MgZn3CdTe5 (P1)

This crystal was built from MgZn4Se5 (I-4; itself made from ZnSe by substitution) by replacing Se by Te, then replacing 25% of the Zn by Cd in an ordered pattern.

Method
We optimised the atoms and lattice with plane-wave PBEsol. We then ran the hybrid HSE06 on the result. For comparison we relaxed it with the machine-learned potential PET-OMat-S and r2SCAN.

Computing times, on virtual CPUs of a shared Intel Xeon server
Method | k-points | One run
PBEsol | 5×5×5 | 5.3 min on 2 CPUs
r2SCAN | 5×5×5 | 2.6 min on 4 CPUs
HSE06 | 3×3×3 | 3.4 min on 2 CPUs
PET-OMat-S | n/a | under 1 s on 1 CPU
One run is the wall time to compute the 10-atom cell from scratch, at fixed geometry with those k-points, plus any analysis of its bands, orbitals and charges, which differs between methods.

Spin-orbit coupling is left out of the properties listed below, though the crystal holds Te.

Structure
The crystal is triclinic (P1). Its primitive cell in extended XYZ format, in Å:
10
Lattice="-4.9484 4.9218 3.1161 4.9493 -4.9213 3.1168 4.9095 4.8824 -3.1154" pbc="T T T"
Mg -0.017 4.939 1.556
Cd -0.996 1.932 4.673
Zn 5.862 2.943 1.562
Zn 2.986 3.879 -1.558
Zn 1.969 0.973 1.548
Te -2.108 3.969 3.101
Te 4.967 4.801 -0.084
Te 6.884 0.943 0.181
Te 3.885 2.016 3.039
Te 1.102 2.921 0.011

Mg has 4 Te at 2.78 to 2.79 Å; Zn has 4 Te at 2.63 to 2.64 Å; Cd has 4 Te at 2.80 Å.

Properties
Property | PBEsol | HSE06 | PET-OMat-S | r2SCAN
Band gap (eV) | 1.30 | 2.35 | n/a | 1.87
Formation energy (eV/atom) | −0.474 | n/a | −0.547 | −0.655
Volume per atom (Å³) | 30.12 | n/a | 31.78 | 30.83
Mean static permittivity | 10.8 | n/a | n/a | n/a
Bulk modulus (GPa) | 45 | n/a | 39 | 45
Harmonic-mean electron mass (m_e) | n/a | n/a | n/a | 0.128

In PBEsol the gap is direct; the valence edge is mainly Te p; the conduction edge is mainly Zn s and Te s.

Stability
At 0 K, PBEsol finds no imaginary vibration at the zone centre.